Computed properties of GaScAl2B2N6 (Cm)

GaScAl2B2N6 was derived from GaAl3B2N6 (Cm; itself made from AlN by substitution) by replacing 33.3% of the Al by Sc in an ordered pattern.

Method
Our DFT code relaxed the cell in PBE, with our DFT code's soft PAW datasets, plane waves to 420 eV, Gaussian smearing of 0.02 eV. That geometry also served for the hybrid HSE06 (VASP). A copy was also relaxed with the machine-learned potential PET-OMAD-S+D3(BJ).

Computing times, on virtual CPUs of a shared Intel Xeon (Granite Rapids) server
Method | k-points | One run
PBE (our DFT code) | 8×8×4 | 1.9 min on 1 CPU
HSE06 (VASP) | 5×5×2 | not given
PET-OMAD-S+D3(BJ) | n/a | under 1 s on 1 CPU
One run is the wall time to compute the 12-atom cell from scratch, at fixed geometry with those k-points, plus any analysis of its bands, orbitals and charges, which differs between methods.

A machine-learned potential finds that this structure, once disturbed, distorts and gains at least 135 meV per atom. The HSE06 k-mesh misses a band edge, which was reached by a step of 0.12 eV along the PBE bands. In PBE, the conduction edge lies off the points of symmetry and was only roughly located, which at times puts the electron mass 10% or more off.

Structure
The crystal is monoclinic (Cm). Its primitive cell in fractional coordinates:
a, b, c = 3.035, 5.703, 7.134 Å; α, β, γ = 101.2°, 90°, 105.43°
B 0.1285 0.257 0.2408
B 0.0485 0.097 0.5781
N 0.8393 0.6787 0.8136
N 0.243 0.486 0.154
N 0.5412 0.0825 0.1555
N 0.9178 0.8355 0.4475
N 0.1602 0.3203 0.4631
N 0.5659 0.1317 0.7051
Sc 0.6993 0.3986 0.9655
Al 0.4074 0.8148 0.2929
Al 0.765 0.5299 0.5514
Ga 0.4439 0.8878 0.8725

Properties
Property | PBE | HSE06 | PET-OMAD-S+D3(BJ)
Band gap (eV) | 2.75 | 4.12 | n/a
Formation energy (eV/atom) | −0.898 | n/a | −1.138
Volume per atom (Å³) | 9.72 | n/a | 9.32
Harmonic-mean electron mass (m_e) | 0.969 | n/a | n/a

In PBE the gap is indirect; the valence edge is mainly N p; the conduction edge is mainly Sc d.

Stability
At 0 K, PBE finds it unstable, with imaginary vibration at the zone centre (down to 254i cm⁻¹).